Computed properties of WMoN2 (Cm)

The starting structure is that of MoN (P6_3mc), with 1/2 of the Mo replaced by W in one ordered arrangement.

The geometry is from LDA (VASP, 520 eV cutoff) under symmetry constraints. Values from the machine-learned potential PET-MAD-S 1.6 follow a separate relaxation.

Computing times, on virtual CPUs of a shared server
Method | k-points | One run
LDA (VASP) | 6×6×5 | not given
r2SCAN (Quantum ESPRESSO) | 6×6×5 | 12 min on 16 CPUs
PET-MAD-S 1.6 | n/a | under 1 s on 1 CPU
One run is the wall time to compute the 16-atom cell from scratch, at fixed geometry with those k-points, plus any analysis of its bands, orbitals and charges, which differs between methods.

The density of states is a broadened average over interpolated bands, and can be 20% or more from the value at the Fermi level itself.

data_WMoN2
_symmetry_space_group_name_H-M 'Cm'
_symmetry_Int_Tables_number 8
_cell_length_a 9.807
_cell_length_b 5.664
_cell_length_c 5.643
_cell_angle_alpha 90
_cell_angle_beta 90.09
_cell_angle_gamma 90
loop_
_atom_site_label
_atom_site_fract_x
_atom_site_fract_y
_atom_site_fract_z
N1 0.4171 0.249 0.2521
N2 0.0835 0.2488 0.7523
N3 0.8333 0 0.754
N4 0.1667 0 0.2506
N5 0.3334 0 0.7786
N6 0.6667 0 0.2793
Mo1 0.2554 0.2359 0.5083
Mo2 0.5089 0 0.0081
Mo3 0.9984 0 0.5124
W1 0.2457 0.2635 0.0086
W2 0.4903 0 0.5087
W3 0.9989 0 0.0119

At 0 K, PET-MAD-S 1.6 finds it unstable, with imaginary vibration at the zone centre (down to 140i cm⁻¹).

Property | LDA | PET-MAD-S 1.6
Formation energy (eV/atom) | −0.751 | −0.447
Volume per atom (Å³) | 9.80 | 10.10
Density of states within 0.4 eV of E_F (states/eV per atom) | 0.39 | n/a

It has no band gap in LDA, and the states at the Fermi level are mainly Mo d and W d.